Crystal record: Tl2Sc2As2O (I4/mmm)

This crystal was built from K2Sc2As2O (I4/mmm) by replacing K by Tl.

Method
Structure relaxed by r2SCAN+rVV10 in the program VASP.

Computing times, on virtual CPUs of a shared AMD EPYC server
Method | k-points | One run
r2SCAN+rVV10 (VASP) | 8×8×8 | 3.6 min on 6 CPUs
r2SCAN (VASP) | 8×8×8 | 5.6 min on 2 CPUs
SCAN+rVV10 (VASP) | 8×8×8 | 5.5 min on 2 CPUs
HSE06 (VASP) | 8×8×8 | 61 min on 16 CPUs
One run is the wall time to compute the 7-atom cell from scratch, at fixed geometry with those k-points, plus any analysis of its bands, orbitals and charges, which differs between methods. HSE06 (VASP) takes its exact exchange from every second k-point along each axis.

The density of states is a broadened average over interpolated bands, and can be 20% or more from the value at the Fermi level itself.

Structure
The crystal is tetragonal (I4/mmm). Its primitive cell in extended XYZ format, in Å:
7
Lattice="0 -4.2723 0 -4.2723 0 0 2.1361 -2.1361 -8.646" pbc="T T T"
O 0 0 0
Tl -2.136 -2.136 -5.472
Tl 0 -4.272 -3.174
Sc 0 -2.136 0
Sc -2.136 0 0
As -2.136 -2.136 -1.827
As 0 -4.272 -6.819

Properties
Property | r2SCAN+rVV10
Formation energy (eV/atom) | −1.386
Volume per atom (Å³) | 22.54
Density of states at E_F (states/eV per atom) | 0.12

It has no band gap in r2SCAN+rVV10, and the states at the Fermi level are mainly Sc d and As p. It has none in HSE06 either.